Orthorhombic BeGd2Ge3 from first principles

The starting structure is that of Eu2ZnGe3 (Cmce), with Eu replaced by Gd, and Zn replaced by Be.

Method
VASP relaxed the atoms and the lattice in PBE+U, with PBE PAW potentials (Be, Ge_d, Gd), a 520 eV cutoff, Gaussian smearing of 0.1 eV, U = 6 eV on Gd f and 4×4×3 k-points along the computed cell's own vectors. The spins are collinear and spin–orbit coupling is left out, so no moment has an orbital part. An atom's moment is the part within a sphere round it, so the atoms' moments needn't add up to the cell's. In a test, a search of spin orders like the one below ended with antiparallel spins for three in four known antiferromagnets, and with parallel ones for seven in eight ferromagnets.

Computing times, on virtual CPUs of a shared Intel Xeon server
Method | k-points | Work | Runs | Total CPU time
PBE+U (VASP) | 4×4×3 | 1 cell of 24 atoms, relaxed | 6 | 29 h
A total includes any relaxation, mostly from another method's geometry, and further runs for band edges, spin states, other properties or references, whose cells and meshes can differ.

The PBE+U formation energy is against the pure elements, each relaxed by the same method, and has no fitted corrections. In a test on known compounds, such values lay typically 0.05 eV per atom from measured enthalpies, and over 0.18 in one case of ten. It doesn't show whether the crystal is stable against other compounds.

Structure
The crystal is orthorhombic (Fmmm). Its 24-atom cell in POSCAR format:
BeGd2Ge3
1.0
4.0852 -7.0691 0
4.0852 7.0691 0
0 0 8.2226
Be Ge Gd
4 12 8
Direct
0.8332 0.1668 0
0.1668 0.8332 0
0.6668 0.3332 0.5
0.3332 0.6668 0.5
0.6759 0.3241 0
0.3241 0.6759 0
0.8241 0.1759 0.5
0.1759 0.8241 0.5
0.3193 0.1439 0
0.1439 0.3193 0
0.6439 0.8193 0.5
0.8193 0.6439 0.5
0.6807 0.8561 0
0.8561 0.6807 0
0.3561 0.1807 0.5
0.1807 0.3561 0.5
0.5 0.5 0.2428
0.5 0.5 0.7572
0 0 0.7428
0 0 0.2572
0.5 0 0.25
0 0.5 0.75
0.5 0 0.75
0 0.5 0.25

Spin moments in μB, in the same order of atoms:
PBE+U: 0.00 0.00 0.00 0.00 0.00 0.00 0.00 0.00 0.00 0.00 0.00 0.00 0.00 0.00 0.00 0.00 6.92 −6.92 −6.92 6.92 −6.92 6.92 6.92 −6.92

Results
Property | Method and value
Net spin moment of the 24-atom cell | PBE+U gives 0.00 μB
Formation energy | PBE+U gives −0.593 eV/atom
Volume | PBE+U gives 19.79 Å³ per atom

In PBE+U the state given has antiparallel spins that cancel, and no gap or one of under 0.1 eV. Its spins started with sizes of 7 μB on Gd. The crystal was first relaxed from a start with parallel spins, and two other patterns of signs were then tried at that geometry. The lower lay 12 meV per atom of Gd below the first state, so it was relaxed in its turn and is the one given. The first had parallel spins, with a net moment of 56.62 μB for this cell. An order that wasn't tried may lie lower. The relaxation kept the symmetry of the atoms and their starting spins. Any distortions of under 0.02 Å were then averaged out. The crystal started in the space group Cmce and ended in Fmmm. That change may belong to this one state at 0 K, and need not be seen in a sample.